Relaxed structures: InAl2B3N6

One point defect at a time was put into InAl2B3N6: N vacancy (site 1 of 6); Al vacancy (4-fold site); B interstitial. The perfect cell has 36 atoms. Its lattice was held, and the atoms relaxed.

InAl2B3N6 (Cm), relaxed in r2SCAN:
{"group": "Cm", "cell": {"a": 12.07, "b": 2.792, "c": 6.825, "beta": 100.26}, "sites": [["Al", "2a", 0.3784, 0.5, 0.7854], ["Al", "2a", 0.4417, 0.5, 0.3598], ["B", "2a", 0.1011, 0.5, 0.1666], ["B", "2a", 0.2673, 0, 0.4499], ["B", "2a", 0.2717, 0, 0.072], ["In", "2a", 0.1224, 0.5, 0.7359], ["N", "2a", 0.0612, 0, 0.2218], ["N", "2a", 0.1939, 0.5, 0.0538], ["N", "2a", 0.2473, 0.5, 0.5406], ["N", "2a", 0.3394, 0, 0.2986], ["N", "2a", 0.3424, 0, 0.9181], ["N", "2a", 0.4932, 0.5, 0.6374]]}

InAl2B3N6 (Cm), relaxed in PBEsol:
{"group": "Cm", "cell": {"a": 12.025, "b": 2.789, "c": 6.842, "beta": 100.76}, "sites": [["Al", "2a", 0.3792, 0.5, 0.7854], ["Al", "2a", 0.442, 0.5, 0.3608], ["B", "2a", 0.1013, 0.5, 0.1672], ["B", "2a", 0.2655, 0, 0.4482], ["B", "2a", 0.2709, 0, 0.0728], ["In", "2a", 0.1245, 0.5, 0.7363], ["N", "2a", 0.0623, 0, 0.223], ["N", "2a", 0.1938, 0.5, 0.0542], ["N", "2a", 0.2465, 0.5, 0.5381], ["N", "2a", 0.3385, 0, 0.2977], ["N", "2a", 0.3413, 0, 0.9181], ["N", "2a", 0.4941, 0.5, 0.6383]]}

A neutral N vacancy (site 1 of 6) in InAl2B3N6 (Cm), 36-atom cell, spin-polarized, relaxed in r2SCAN:
35
Lattice="-1.5569 0 6.645 -6.0271 -4.1887 -0.3084 6.0271 -4.1887 0.3084" pbc="T T T"
N -3.806 -5.59 0.199
N -3.806 -2.788 0.199
B -2.862 -4.189 0.342
N 2.247 -4.189 0.493
B 3.079 -5.548 0.623
B 3.079 -2.83 0.623
N -5.864 -4.189 0.997
B 0.893 -6.944 1.111
B 0.95 -4.189 1.063
B 0.893 -1.433 1.111
N 0.324 -5.588 1.407
N 0.324 -2.789 1.407
N -2.387 -4.189 1.863
N -2.485 -6.98 1.974
N -2.485 -1.398 1.974
Al -1.279 -5.595 2.339
Al -1.279 -2.782 2.339
B -3.445 -4.189 2.872
Al 4.62 -4.189 2.884
B 2.427 -5.855 3.146
B 2.427 -2.523 3.146
N -3.899 -5.447 3.45
N -3.899 -2.931 3.45
N -0.996 -5.543 4.182
In 0.922 -4.189 4.172
N -0.996 -2.834 4.182
N 4.927 -4.189 4.783
In 0.36 -6.902 5.006
In 0.36 -1.475 5.006
Al -2.602 -5.58 5.169
Al -2.602 -2.797 5.169
N -3.374 -6.964 6.001
N -3.342 -4.189 5.989
N -3.374 -1.413 6.001
Al 3.717 -4.189 6.234

A neutral N vacancy (site 1 of 6) in InAl2B3N6 (Cm), 36-atom cell, spin-polarized, relaxed in PBEsol:
35
Lattice="-1.586 0 6.6558 -6.0063 -4.1831 -0.2776 6.0063 -4.1831 0.2776" pbc="T T T"
N -3.796 -5.575 0.215
N -3.796 -2.791 0.215
B -2.867 -4.183 0.356
N 2.229 -4.183 0.48
B 3.056 -5.545 0.619
B 3.056 -2.821 0.619
N -5.845 -4.183 1.034
B 0.883 -6.944 1.109
B 0.938 -4.183 1.067
B 0.883 -1.423 1.109
N 0.329 -5.585 1.417
N 0.329 -2.781 1.417
N -2.395 -4.183 1.872
N 3.503 -5.582 2.239
N 3.503 -2.785 2.239
Al -1.277 -5.586 2.358
Al -1.277 -2.78 2.358
B -3.451 -4.183 2.883
Al 4.587 -4.183 2.861
B 2.383 -5.845 3.112
B 2.383 -2.521 3.112
N -3.91 -5.441 3.462
N -3.91 -2.925 3.462
N -1.005 -5.528 4.198
In 0.981 -4.183 4.219
N -1.005 -2.838 4.198
N 4.876 -4.183 4.757
In 0.345 -6.895 5.004
In 0.345 -1.472 5.004
Al -2.611 -5.573 5.185
Al -2.611 -2.793 5.185
N -3.416 -6.958 6.009
N -3.362 -4.183 6.016
N -3.416 -1.408 6.009
Al 3.679 -4.183 6.22

A neutral Al vacancy (4-fold site) in InAl2B3N6 (Cm), 36-atom cell, spin-polarized, relaxed in r2SCAN:
35
Lattice="-1.5569 0 6.645 -6.0271 -4.1887 -0.3084 6.0271 -4.1887 0.3084" pbc="T T T"
N -3.771 -5.6 0.136
N -3.771 -2.777 0.136
B -2.828 -4.189 0.327
N 2.223 -4.189 0.423
B 3.176 -5.516 0.661
B 3.176 -2.861 0.661
B 0.944 -4.189 1.155
B 1.058 -6.888 1.257
B 1.058 -1.49 1.257
N 0.4 -5.58 1.537
N 0.4 -2.797 1.537
N -5.065 -4.189 1.595
N -2.417 -4.189 1.833
N 3.507 -5.546 2.146
N 3.507 -2.832 2.146
Al -1.307 -5.683 2.316
Al -1.307 -2.694 2.316
B -3.761 -4.189 2.603
B 2.497 -5.531 3.164
B 2.497 -2.846 3.164
N -3.891 -5.655 3.452
N -3.891 -2.722 3.452
N 2.127 -4.189 3.794
N -1.107 -5.594 4.197
N -1.107 -2.783 4.197
N 4.973 -4.189 4.676
In 0.328 -6.975 4.942
In 0.29 -4.189 4.924
In 0.328 -1.402 4.942
Al -2.743 -5.601 5.068
Al -2.743 -2.776 5.068
Al 3.33 -4.189 5.432
N -3.331 -4.189 5.959
N -3.294 -6.984 6.052
N -3.294 -1.394 6.052

A neutral Al vacancy (4-fold site) in InAl2B3N6 (Cm), 36-atom cell, spin-polarized, relaxed in PBEsol:
35
Lattice="-1.586 0 6.6558 -6.0063 -4.1831 -0.2776 6.0063 -4.1831 0.2776" pbc="T T T"
N -3.75 -5.594 0.166
N -3.75 -2.773 0.166
B -2.83 -4.183 0.342
N 2.208 -4.183 0.412
B 3.143 -5.519 0.64
B 3.143 -2.848 0.64
B 0.931 -4.183 1.155
B 1.05 -6.914 1.267
B 1.05 -1.452 1.267
N 0.405 -5.58 1.543
N 0.405 -2.786 1.543
N -5.08 -4.183 1.634
N -2.42 -4.183 1.847
N 3.482 -5.522 2.126
N 3.482 -2.844 2.126
Al -1.302 -5.685 2.331
Al -1.302 -2.681 2.331
B -3.785 -4.183 2.611
B 2.453 -5.526 3.135
B 2.453 -2.84 3.135
N -3.891 -5.642 3.454
N -3.891 -2.725 3.454
N 2.09 -4.183 3.769
N -1.112 -5.595 4.211
N -1.112 -2.772 4.211
N 4.936 -4.183 4.678
In 0.334 -6.968 4.946
In 0.279 -4.183 4.929
In 0.334 -1.399 4.946
Al -2.747 -5.592 5.086
Al -2.747 -2.774 5.086
Al 3.279 -4.183 5.41
N -3.359 -4.183 5.975
N -3.336 -6.972 6.059
N -3.336 -1.394 6.059

A neutral B interstitial in InAl2B3N6 (Cm), 36-atom cell, spin-polarized, relaxed in r2SCAN:
37
Lattice="-1.5569 0 6.645 -6.0271 -4.1887 -0.3084 6.0271 -4.1887 0.3084" pbc="T T T"
N -3.816 -5.634 0.165
N -3.816 -2.743 0.165
B -2.907 -4.189 0.323
B 3.067 -5.523 0.683
N 2.198 -4.189 0.681
B 3.067 -2.854 0.683
N -5.843 -4.189 0.957
B 0.914 -6.898 1.126
B 0.914 -1.479 1.126
B 0.901 -4.189 1.206
N 0.282 -5.59 1.427
N 0.282 -2.788 1.427
N -2.37 -6.985 1.812
N -2.442 -4.189 1.8
N -2.37 -1.393 1.812
Al -1.33 -5.566 2.288
Al -1.33 -2.811 2.288
B -3.478 -4.189 2.866
Al 4.65 -4.189 2.876
B 2.595 -5.567 3.149
B 2.595 -2.81 3.149
N -3.938 -5.65 3.351
N -3.938 -2.727 3.351
N 2.435 -4.189 3.784
N -1.254 -5.683 4.134
N -1.254 -2.694 4.134
N -7.04 -4.189 4.203
In 0.357 -6.87 4.906
In 0.357 -1.508 4.906
Al -2.863 -5.628 4.986
In -0.137 -4.189 5.025
Al -2.863 -2.749 4.986
B 2.052 -4.189 5.242
N -3.423 -4.189 5.912
N 2.538 -5.406 6.139
N 2.538 -2.972 6.139
Al 3.933 -4.189 6.397

A neutral B interstitial in InAl2B3N6 (Cm), 36-atom cell, spin-polarized, relaxed in PBEsol:
37
Lattice="-1.586 0 6.6558 -6.0063 -4.1831 -0.2776 6.0063 -4.1831 0.2776" pbc="T T T"
N -3.803 -5.619 0.178
N -3.803 -2.747 0.178
B -2.917 -4.183 0.33
N 2.182 -4.183 0.648
B 3.046 -5.517 0.66
B 3.046 -2.85 0.66
N -5.806 -4.183 1.025
B 0.897 -6.9 1.12
B 0.897 -1.466 1.12
B 0.88 -4.183 1.193
N 0.276 -5.58 1.418
N 0.276 -2.786 1.418
N -2.379 -6.981 1.818
N -2.46 -4.183 1.819
N -2.379 -1.386 1.818
Al -1.331 -5.564 2.297
Al -1.331 -2.803 2.297
B -3.521 -4.183 2.844
Al 4.635 -4.183 2.861
B 2.572 -5.559 3.133
B 2.572 -2.807 3.133
N -3.93 -5.604 3.361
N -3.93 -2.762 3.361
N 2.394 -4.183 3.766
N -1.275 -5.678 4.146
N -1.275 -2.688 4.146
N -7.045 -4.183 4.245
In 0.345 -6.864 4.904
In 0.345 -1.502 4.904
Al -2.862 -5.635 5.039
In -0.159 -4.183 5.049
Al -2.862 -2.731 5.039
B 2.02 -4.183 5.231
N -3.436 -4.183 5.946
N 2.488 -5.392 6.129
N 2.488 -2.974 6.129
Al 3.911 -4.183 6.395
